La2Ni3Si2 (C2/m)

The starting structure is a calculated one from the Alexandria database (agm003309532).

How was it computed?
We optimised the atoms and lattice with plane-wave r2SCAN in our DFT code, keeping the symmetry. We then ran the hybrid HSE06 (our DFT code) and the hybrid HISS+SOC (our DFT code) on the result. For comparison we relaxed it with PBEsol (our DFT code).

Computing times, on virtual CPUs of a shared Intel Xeon server
Method | k-points | One run
r2SCAN (our DFT code) | 11×11×7 | 2 min on 2 CPUs
r2SCAN (VASP) | 11×11×7 | not given
PBEsol (our DFT code) | 11×11×7 | 1.8 min on 2 CPUs
SCAN+rVV10 (VASP) | 11×11×7 | not given
r2SCAN+rVV10 (our DFT code) | 11×11×7 | 86 s on 2 CPUs
HSE06 (our DFT code) | 10×10×7 | 68 s on 16 CPUs
HISS+SOC (our DFT code) | 10×10×7 | 13 min on 16 CPUs
One run is the wall time to compute the 7-atom cell from scratch, at fixed geometry with those k-points, plus any analysis of its bands, orbitals and charges, which differs between methods.

The properties listed below are for a state with no moment on Ni. HSE06 tends to make a metal's bands too wide and its moments too large, so a GGA is often nearer to measurement. HISS+SOC tends to make a metal's bands too wide and its moments too large, so a GGA is often nearer to measurement. HISS is a doubly range-separated hybrid on PBE, with exact exchange only at middle range. The density of states is a broadened average over interpolated bands, and can be 20% or more from the value at the Fermi level itself.

Where are the atoms?
{"space_group": "C2/m (No. 12)", "abc_angstrom": [11.108, 3.753, 6.941], "angles": [90, 120.33, 90], "sites": [["Si", "4i", 0.6375, 0, 0.2172], ["Ni", "2a", 0, 0, 0], ["Ni", "4i", 0.1594, 0, 0.4208], ["La", "4i", 0.3695, 0, 0.2472]]}

What is known of its stability?
At 0 K, PBEsol finds no imaginary vibration at the zone centre.

What does the calculation predict?
Formation energy (eV/atom): r2SCAN gives −0.608, PBEsol gives −0.651
Volume per atom (Å³): r2SCAN gives 17.84, PBEsol gives 17.32
Bulk modulus (GPa): PBEsol gives 107
Density of states at E_F (states/eV per atom): r2SCAN gives 0.68, HSE06 gives 0.53, PBEsol gives 0.71, HISS+SOC gives 0.50
Shear modulus (GPa): PBEsol gives 36
Debye temperature from elasticity (K): PBEsol gives 296
Highest phonon at Γ (cm⁻¹): PBEsol gives 378

It has no band gap in r2SCAN, and the states at the Fermi level are mainly La d and Ni d. It has none in HSE06 or HISS+SOC either.

What has been measured?
A sample of this composition has been made, with a cell that fits P21/c (Pani et al., 2022).